Crystal record: Y2Co2Hg (P4/mbm)

The starting structure is that of Y2Cu2Cd (P4/mbm), with Cu replaced by Co, and Cd replaced by Hg.

VASP relaxed the atoms and the lattice in PBE, with PBE PAW potentials (Co, Y_sv, Hg), a 520 eV cutoff, Gaussian smearing of 0.1 eV and 4×4×7 k-points along the computed cell's own vectors. The spins are collinear and spin–orbit coupling is left out, so no moment has an orbital part. An atom's moment is the part within a sphere round it, so the atoms' moments needn't add up to the cell's. In a test, such moments on V to Ni lay typically 0.2 to 0.4 μB from measured ordered moments. In a test, a search of spin orders like the one below ended with antiparallel spins for three in four known antiferromagnets, and with parallel ones for seven in eight ferromagnets.

Computing times, on virtual CPUs of a shared server
Method | k-points | Work | Runs | Total CPU time
PBE (VASP) | 4×4×7 | 1 cell of 10 atoms, relaxed | 7 | 11 h
A total includes any relaxation, mostly from another method's geometry, and further runs for band edges, spin states, other properties or references, whose cells and meshes can differ.

The PBE formation energy is against the pure elements, each relaxed by the same method, and has no fitted corrections. In a test on known compounds, such values lay typically 0.05 eV per atom from measured enthalpies, and over 0.18 in one case of ten. It doesn't show whether the crystal is stable against other compounds.

Property | Method and value
Net spin moment of the 10-atom cell | PBE gives 2.57 μB
Formation energy | PBE gives −0.250 eV/atom
Volume | PBE gives 19.86 Å³ per atom

In PBE the state given has parallel spins, and no gap or one of under 0.1 eV. Its spins started with sizes of 2.5 μB on Co. The crystal was first relaxed from a start with parallel spins, and two other patterns of signs were then tried at that geometry. The first state is the one given. The nearest other had antiparallel spins that cancel, and lay 8 meV per atom of Co above it. So small a difference leaves the true order open. The relaxation kept the symmetry of the atoms and their starting spins. Any distortions of under 0.02 Å were then averaged out.

The crystal is tetragonal (P4/mbm). Its 10-atom cell in POSCAR format:
Y2Co2Hg
1.0
7.1264 0 0
0 7.1264 0
0 0 3.9106
Co Y Hg
4 4 2
Direct
0.112 0.612 0
0.888 0.388 0
0.612 0.888 0
0.388 0.112 0
0.6785 0.1785 0.5
0.3215 0.8215 0.5
0.1785 0.3215 0.5
0.8215 0.6785 0.5
0 0 0
0.5 0.5 0

Spin moments in μB, in the same order of atoms:
PBE: 0.86 0.86 0.86 0.86 −0.14 −0.14 −0.14 −0.14 −0.01 −0.01